Computed properties of Sn2Si3CGe4 (Imm2)

The starting structure is that of SiGe (F-43m), with 1/5 of the Ge replaced by C and 2/5 of the Si replaced by Sn in one ordered arrangement.

How was it computed?
The geometry is from r2SCAN (our DFT code, 500 eV cutoff) under symmetry constraints. Values from PBE (our DFT code) and the machine-learned potential PET-OMAD-S follow a separate relaxation.

Computing times, on virtual CPUs of a shared Intel Xeon (Granite Rapids) server
Method | k-points | One run
r2SCAN (our DFT code) | 8×8×8 | 2.9 min on 4 CPUs
r2SCAN (VASP) | 8×8×8 | not given
PBE (our DFT code) | 8×8×8 | 3 min on 2 CPUs
r2SCAN (our DFT code, second run) | 8×8×8 | 3 min on 2 CPUs
PET-OMAD-S | n/a | under 1 s on 1 CPU
One run is the wall time to compute the 10-atom cell from scratch, at fixed geometry with those k-points, plus any analysis of its bands, orbitals and charges, which differs between methods.

The density of states is a broadened average over interpolated bands, and can be 20% or more from the value at the Fermi level itself. The formation energy's elemental references include diamond-cubic C.

What does the calculation predict?
Method | Formation energy (eV/atom) | Bulk modulus (GPa) | Density of states within 0.4 eV of E_F (states/eV per atom)
r2SCAN | 0.286 | n/a | 0.10
PBE | 0.292 | n/a | 0.15
PET-OMAD-S | 0.259 | 77 | n/a

What is known of its stability?
At 0 K, PET-OMAD-S finds no imaginary vibration in a supercell of 40 atoms. In r2SCAN it is unstable against its elements.

Where are the atoms?
The crystal is orthorhombic (Imm2). Its primitive cell in fractional coordinates:
a, b, c = 3.878, 3.935, 14.26 Å; α, β, γ = 97.93°, 82.19°, 90°
C 0.5407 0.9593 0.9186
Si 0.0093 0.9907 0.9814
Si 0.411 0.589 0.1781
Si 0.1929 0.8071 0.6141
Ge 0.9608 0.5392 0.0785
Ge 0.3624 0.1376 0.2752
Ge 0.7427 0.7573 0.5145
Ge 0.1448 0.3552 0.7104
Sn 0.8019 0.1981 0.3963
Sn 0.5835 0.4165 0.8329